Relaxed structures: Ta5VAu2

Superlattices of Ta5VAu2 and Ta5VPd2 were built with (100) interfaces. Each has n planes of Au and then n of Pd, and n was varied. Each stands free: its atoms and lattice relaxed, so the two kinds of layer share one in-plane lattice. The two pure crystals are given unstrained, in the same structure.

Ta5VPdAu (Pmm2), 1 + 1 superlattice, spin-polarized, relaxed in PBEsol (VASP):
{"group": "Pmm2", "cell": {"a": 5.127, "b": 5.138, "c": 5.052}, "sites": [["Au", "1c", 0.5, 0, 0.2569], ["Pd", "1b", 0, 0.5, 0.7441], ["Ta", "1a", 0, 0, 0.9959], ["Ta", "2f", 0.2492, 0.5, 0.2512], ["Ta", "2h", 0.5, 0.252, 0.7504], ["V", "1a", 0, 0, 0.4998]]}

Ta5VPdAu (Pm), 2 + 2 superlattice, spin-polarized, relaxed in PBEsol (VASP):
{"group": "Pm", "cell": {"a": 5.055, "b": 5.132, "c": 10.258, "beta": 90.04}, "sites": [["Au", "1a", 0.7394, 0, 0.2501], ["Au", "1b", 0.258, 0.5, 0], ["Pd", "1a", 0.7483, 0, 0.7496], ["Pd", "1b", 0.2548, 0.5, 0.5003], ["Ta", "1a", 0.0018, 0, 0.5004], ["Ta", "1a", 0.998, 0, 0.9997], ["Ta", "1b", 0.7472, 0.5, 0.3768], ["Ta", "1b", 0.7494, 0.5, 0.6251], ["Ta", "1b", 0.7502, 0.5, 0.1253], ["Ta", "1b", 0.7517, 0.5, 0.8727], ["Ta", "2c", 0.2479, 0.2515, 0.2524], ["Ta", "2c", 0.2527, 0.2496, 0.7481], ["V", "1a", 0.4994, 0, 0.5034], ["V", "1a", 0.5007, 0, 0.9958]]}

Ta5VPdAu (Pmm2), 3 + 3 superlattice, spin-polarized, relaxed in r2SCAN (VASP):
{"group": "Pmm2", "cell": {"a": 5.165, "b": 15.493, "c": 5.106}, "sites": [["Au", "1a", 0, 0, 0.7357], ["Au", "2h", 0.5, 0.1677, 0.2589], ["Pd", "1d", 0.5, 0.5, 0.2526], ["Pd", "2g", 0, 0.3346, 0.7478], ["Ta", "1b", 0, 0.5, 0.0013], ["Ta", "2e", 0.2511, 0, 0.2453], ["Ta", "2g", 0, 0.167, 0.9975], ["Ta", "2h", 0.5, 0.0837, 0.7505], ["Ta", "2h", 0.5, 0.2522, 0.7522], ["Ta", "2h", 0.5, 0.4173, 0.7477], ["Ta", "4i", 0.25, 0.3349, 0.2528], ["V", "1b", 0, 0.5, 0.5001], ["V", "2g", 0, 0.1696, 0.4996]]}

Ta5VPdAu (Pmm2), 3 + 3 superlattice, spin-polarized, relaxed in PBEsol (VASP):
{"group": "Pmm2", "cell": {"a": 5.13, "b": 15.393, "c": 5.055}, "sites": [["Au", "1a", 0, 0, 0.7364], ["Au", "2h", 0.5, 0.1677, 0.2576], ["Pd", "1d", 0.5, 0.5, 0.2542], ["Pd", "2g", 0, 0.3346, 0.748], ["Ta", "1b", 0, 0.5, 0.0015], ["Ta", "2e", 0.2508, 0, 0.246], ["Ta", "2g", 0, 0.1669, 0.997], ["Ta", "2h", 0.5, 0.0838, 0.7491], ["Ta", "2h", 0.5, 0.2521, 0.7519], ["Ta", "2h", 0.5, 0.4174, 0.7487], ["Ta", "4i", 0.2497, 0.335, 0.2529], ["V", "1b", 0, 0.5, 0.5008], ["V", "2g", 0, 0.1699, 0.4996]]}
